Trigonal Mo6SbSe8 from first principles

Mo6SbSe8 was built from Mo6SbS8 (R-3) by replacing S by Se.

VASP relaxed the cell in PBEsol, with PBE PAW potentials (Se, Mo_sv, Sb), a 450 eV cutoff, Gaussian smearing of 0.1 eV. That geometry also served for r2SCAN (VASP). A copy was also relaxed with the machine-learned potential PET-OMAD-S.

Computing times, on virtual CPUs of a shared server
Method | k-points | One run
PBEsol (VASP) | 5×5×5 | 2.1 min on 4 CPUs
r2SCAN (VASP) | 5×5×5 | 2.7 min on 8 CPUs
PET-OMAD-S | n/a | under 1 s on 1 CPU
One run is the wall time to compute the 15-atom cell from scratch, at fixed geometry with those k-points, plus any analysis of its bands, orbitals and charges, which differs between methods.

The density of states is a broadened average over interpolated bands, and can be 20% or more from the value at the Fermi level itself.

{"space_group": "R-3 (No. 148, hexagonal axes)", "abc_angstrom": [9.44, 9.44, 11.686], "angles": [90, 90, 120], "sites": [["Se", "6c", 0, 0, 0.2365], ["Se", "18f", 0.3767, 0.003, 0.2514], ["Mo", "18f", 0.0178, 0.1724, 0.4039], ["Sb", "3a", 0, 0, 0]]}

At 0 K, PET-OMAD-S finds no imaginary vibration at the zone centre.

Formation energy (eV/atom): PBEsol gives −0.475, PET-OMAD-S gives −0.466
Volume per atom (Å³): PBEsol gives 20.04, PET-OMAD-S gives 20.02
Bulk modulus (GPa): PET-OMAD-S gives 68
Density of states within 0.4 eV of E_F (states/eV per atom): PBEsol gives 0.41, r2SCAN gives 0.36

It has no band gap in PBEsol, and the states at the Fermi level are mainly Mo d. The tight-binding model GFN1-xTB disagrees on the density of states within 0.4 eV of E_F, giving 0.60 states/eV per atom.